Relaxed structures: Pb5S4Se

In Pb5S4Se, one Se atom in 4 was replaced by As, Br or I. All runs used one cell of 40 atoms, in which the atoms and the lattice relaxed.

Pb5S4Se (I4/m), relaxed in r2SCAN+rVV10 (VASP):
{"group": "I4/m", "cell": {"a": 9.436, "c": 5.992}, "sites": [["Pb", "2b", 0, 0, 0.5], ["Pb", "8h", 0.1034, 0.6943, 0], ["S", "8h", 0.1027, 0.7007, 0.5], ["Se", "2a", 0, 0, 0]]}

As substituting for Se in Pb5S4Se (I4/m), 1 in 4, relaxed in r2SCAN (VASP):
{"group": "I4/m", "cell": {"a": 13.404, "c": 12.019}, "sites": [["As", "2a", 0, 0, 0], ["Pb", "4c", 0, 0.5, 0], ["Pb", "4e", 0, 0, 0.2452], ["Pb", "8h", 0.0975, 0.1984, 0], ["Pb", "8h", 0.1, 0.2046, 0.5], ["Pb", "16i", 0.1016, 0.7043, 0.2515], ["S", "8h", 0.0955, 0.7009, 0.5], ["S", "8h", 0.0985, 0.7005, 0], ["S", "16i", 0.0984, 0.2009, 0.2502], ["Se", "2b", 0, 0, 0.5], ["Se", "4d", 0, 0.5, 0.25]]}

As substituting for Se in Pb5S4Se (I4/m), 1 in 4, relaxed in PBEsol (VASP):
{"group": "I4/m", "cell": {"a": 13.237, "c": 11.886}, "sites": [["As", "2a", 0, 0, 0], ["Pb", "4c", 0, 0.5, 0], ["Pb", "4e", 0, 0, 0.2454], ["Pb", "8h", 0.0984, 0.1988, 0], ["Pb", "8h", 0.1006, 0.2042, 0.5], ["Pb", "16i", 0.1018, 0.7044, 0.2513], ["S", "8h", 0.0965, 0.7008, 0.5], ["S", "8h", 0.0985, 0.7003, 0], ["S", "16i", 0.0984, 0.201, 0.2503], ["Se", "2b", 0, 0, 0.5], ["Se", "4d", 0, 0.5, 0.25]]}

Br substituting for Se in Pb5S4Se (I4/m), 1 in 4, relaxed in r2SCAN (VASP):
{"group": "I4/m", "cell": {"a": 13.473, "c": 12.098}, "sites": [["Br", "2a", 0, 0, 0], ["Pb", "4c", 0, 0.5, 0], ["Pb", "4e", 0, 0, 0.2589], ["Pb", "8h", 0.1026, 0.2061, 0.5], ["Pb", "8h", 0.1057, 0.2144, 0], ["Pb", "16i", 0.0997, 0.7052, 0.2476], ["S", "8h", 0.0985, 0.701, 0], ["S", "8h", 0.0997, 0.7012, 0.5], ["S", "16i", 0.0983, 0.2006, 0.25], ["Se", "2b", 0, 0, 0.5], ["Se", "4d", 0, 0.5, 0.25]]}

Br substituting for Se in Pb5S4Se (I4/m), 1 in 4, relaxed in PBEsol (VASP):
{"group": "I4/m", "cell": {"a": 13.305, "c": 11.955}, "sites": [["Br", "2a", 0, 0, 0], ["Pb", "4c", 0, 0.5, 0], ["Pb", "4e", 0, 0, 0.258], ["Pb", "8h", 0.103, 0.2058, 0.5], ["Pb", "8h", 0.1058, 0.2137, 0], ["Pb", "16i", 0.1002, 0.7049, 0.248], ["S", "8h", 0.0982, 0.7012, 0], ["S", "8h", 0.0988, 0.7014, 0.5], ["S", "16i", 0.0982, 0.2006, 0.2499], ["Se", "2b", 0, 0, 0.5], ["Se", "4d", 0, 0.5, 0.25]]}

I substituting for Se in Pb5S4Se (I4/m), 1 in 4, relaxed in r2SCAN (VASP):
{"group": "I4/m", "cell": {"a": 13.506, "c": 12.141}, "sites": [["I", "2a", 0, 0, 0], ["Pb", "4c", 0, 0.5, 0], ["Pb", "4e", 0, 0, 0.2636], ["Pb", "8h", 0.1029, 0.2064, 0.5], ["Pb", "8h", 0.108, 0.2195, 0], ["Pb", "16i", 0.0985, 0.7058, 0.2467], ["S", "8h", 0.0954, 0.7022, 0.5], ["S", "8h", 0.0983, 0.7011, 0], ["S", "16i", 0.0987, 0.2007, 0.2499], ["Se", "2b", 0, 0, 0.5], ["Se", "4d", 0, 0.5, 0.25]]}

I substituting for Se in Pb5S4Se (I4/m), 1 in 4, relaxed in PBEsol (VASP):
{"group": "I4/m", "cell": {"a": 13.336, "c": 11.996}, "sites": [["I", "2a", 0, 0, 0], ["Pb", "4c", 0, 0.5, 0], ["Pb", "4e", 0, 0, 0.2627], ["Pb", "8h", 0.1037, 0.2058, 0.5], ["Pb", "8h", 0.108, 0.2187, 0], ["Pb", "16i", 0.0993, 0.7053, 0.2472], ["S", "8h", 0.0945, 0.7024, 0.5], ["S", "8h", 0.098, 0.7015, 0], ["S", "16i", 0.0987, 0.2007, 0.2497], ["Se", "2b", 0, 0, 0.5], ["Se", "4d", 0, 0.5, 0.25]]}

I substituting for Se in Pb5S4Se (I4/m), 1 in 4, relaxed in r2SCAN+rVV10 (VASP):
{"group": "I4/m", "cell": {"a": 13.405, "c": 12.049}, "sites": [["I", "2a", 0, 0, 0], ["Pb", "4c", 0, 0.5, 0], ["Pb", "4e", 0, 0, 0.2631], ["Pb", "8h", 0.1035, 0.2059, 0.5], ["Pb", "8h", 0.108, 0.2188, 0], ["Pb", "16i", 0.0992, 0.7054, 0.2472], ["S", "8h", 0.0947, 0.7024, 0.5], ["S", "8h", 0.0981, 0.7014, 0], ["S", "16i", 0.0988, 0.2007, 0.2497], ["Se", "2b", 0, 0, 0.5], ["Se", "4d", 0, 0.5, 0.25]]}
